Relaxed structures: Y2Au2Bi

Films of Y2Au2Bi were cut with (100) or (101) faces. Each has the bulk's composition, and bare surfaces. Indices refer to the conventional cell of the ordered crystal (P4/mbm). The in-plane lattice was held at the bulk's, and all atoms relaxed.

Y2Au2Bi (P4/mbm), relaxed in PBEsol:
{"group": "P4/mbm", "cell": {"a": 7.851, "c": 3.854}, "sites": [["Au", "4h", 0.1256, 0.3744, 0.5], ["Bi", "2b", 0, 0, 0.5], ["Y", "4g", 0.1684, 0.6684, 0]]}

Y2Au2Bi (P4/mbm), relaxed in r2SCAN+rVV10:
{"group": "P4/mbm", "cell": {"a": 7.865, "c": 3.898}, "sites": [["Au", "4h", 0.1257, 0.3743, 0.5], ["Bi", "2b", 0, 0, 0.5], ["Y", "4g", 0.1686, 0.6686, 0]]}

The (100) surface of Y2Au2Bi (P4/mbm), 11.8 Å film, relaxed in r2SCAN:
15
Lattice="7.9033 0 0 0 3.9181 0 0 0 23.5418" pbc="T T F"
Au 3.186 1.959 6.646
Y 5.516 0 6.85
Bi 0.149 1.959 7.605
Au 4.923 1.959 8.906
Y 2.496 0 8.999
Y 6.557 0 10.486
Au 0.973 1.959 10.732
Bi 3.952 1.959 11.771
Au 6.93 1.959 12.81
Y 1.346 0 13.056
Y 5.407 0 14.543
Au 2.98 1.959 14.636
Bi 7.754 1.959 15.937
Y 2.387 0 16.692
Au 4.717 1.959 16.895

The (100) surface of Y2Au2Bi (P4/mbm), 11.8 Å film, relaxed in PBEsol:
15
Lattice="7.8509 0 0 0 3.8539 0 0 0 23.5418" pbc="T T F"
Au 3.086 1.927 6.759
Y 5.422 0 6.86
Bi 0.113 1.927 7.671
Au 4.904 1.927 8.924
Y 2.512 0 9.055
Y 6.54 0 10.467
Au 0.978 1.927 10.754
Bi 3.925 1.927 11.771
Au 6.873 1.927 12.788
Y 1.311 0 13.075
Y 5.339 0 14.487
Au 2.947 1.927 14.617
Bi 7.738 1.927 15.871
Y 2.429 0 16.682
Au 4.765 1.927 16.782

The (100) surface of Y2Au2Bi (P4/mbm), 11.8 Å film, relaxed in r2SCAN+rVV10:
15
Lattice="7.8663 0 0 0 3.8973 0 0 0 23.5418" pbc="T T F"
Au 3.147 1.949 6.689
Y 5.481 0 6.849
Bi 0.142 1.949 7.638
Au 4.906 1.949 8.915
Y 2.501 0 9.027
Y 6.534 0 10.48
Au 0.975 1.949 10.743
Bi 3.933 1.949 11.771
Au 6.892 1.949 12.799
Y 1.333 0 13.062
Y 5.366 0 14.515
Au 2.96 1.949 14.627
Bi 7.724 1.949 15.904
Y 2.385 0 16.693
Au 4.719 1.949 16.853

The (101) surface of Y2Au2Bi (P4/mbm), 10.3 Å film, relaxed in r2SCAN:
30
Lattice="7.9033 0 0 0 8.8207 0 0 0 22.7626" pbc="T T F"
Y 6.481 2.195 6.75
Au 2.965 7.106 6.796
Bi 0.02 8.12 6.786
Au 4.986 8.805 7.718
Y 1.163 5.106 7.827
Au 1.002 1.951 8.204
Y 5.374 5.983 8.198
Bi 3.743 2.921 8.276
Au 6.886 3.64 9.233
Y 2.573 8.473 9.331
Y 6.703 0.655 9.964
Au 3.024 5.363 10.115
Bi 0.051 6.323 10.653
Au 4.962 7.222 10.864
Y 1.439 3.049 11.065
Y 5.39 4.302 11.698
Au 1.01 0.129 11.899
Bi 4.002 1.028 12.11
Au 6.976 1.988 12.647
Y 2.751 6.696 12.798
Y 6.524 7.698 13.432
Au 2.934 3.711 13.529
Bi 7.695 4.43 14.487
Y 1.423 1.368 14.565
Au 4.954 5.4 14.559
Y 5.115 2.245 14.936
Au 1.034 7.367 15.045
Au 6.917 0.245 15.967
Y 2.529 5.156 16.013
Bi 3.972 8.052 15.977

The (101) surface of Y2Au2Bi (P4/mbm), 10.3 Å film, relaxed in PBEsol:
30
Lattice="7.8509 0 0 0 8.7458 0 0 0 22.7626" pbc="T T F"
Y 6.422 2.184 6.802
Au 2.934 7.038 6.861
Bi 0.031 8.065 6.876
Au 4.952 8.715 7.76
Y 1.158 5.031 7.868
Au 1 1.923 8.216
Y 5.335 5.908 8.233
Bi 3.751 2.858 8.408
Au 6.852 3.592 9.279
Y 2.544 8.381 9.367
Y 6.661 0.65 9.983
Au 2.998 5.321 10.119
Bi 0.039 6.262 10.656
Au 4.925 7.168 10.852
Y 1.429 3.017 11.064
Y 5.355 4.272 11.698
Au 1 0.12 11.91
Bi 3.965 1.026 12.106
Au 6.923 1.967 12.643
Y 2.735 6.638 12.78
Y 6.469 7.653 13.396
Au 2.926 3.697 13.483
Bi 7.677 4.43 14.355
Y 1.41 1.381 14.53
Au 4.925 5.366 14.547
Y 5.084 2.258 14.894
Au 1.027 7.319 15.002
Au 6.859 0.251 15.901
Bi 3.956 7.97 15.887
Y 2.496 5.105 15.961

The (101) surface of Y2Au2Bi (P4/mbm), 10.3 Å film, relaxed in r2SCAN+rVV10:
30
Lattice="7.8663 0 0 0 8.7783 0 0 0 22.7626" pbc="T T F"
Y 6.447 2.188 6.753
Au 2.95 7.079 6.805
Bi 0.017 8.078 6.811
Y 1.164 5.068 7.823
Au 4.961 8.762 7.752
Au 1.001 1.934 8.21
Y 5.347 5.941 8.194
Bi 3.738 2.892 8.319
Au 6.859 3.617 9.248
Y 2.545 8.418 9.346
Y 6.676 0.657 9.973
Au 3.009 5.337 10.113
Bi 0.048 6.286 10.652
Au 4.938 7.194 10.849
Y 1.434 3.032 11.065
Y 5.367 4.283 11.698
Au 1.005 0.122 11.913
Bi 3.981 1.03 12.11
Au 6.942 1.979 12.65
Y 2.743 6.659 12.79
Y 6.478 7.676 13.417
Au 2.926 3.699 13.515
Bi 7.671 4.424 14.444
Y 1.414 1.375 14.568
Au 4.934 5.382 14.553
Y 5.097 2.247 14.94
Au 1.028 7.332 15.011
Au 6.883 0.236 15.957
Y 2.514 5.127 16.01
Bi 3.95 8.016 15.952
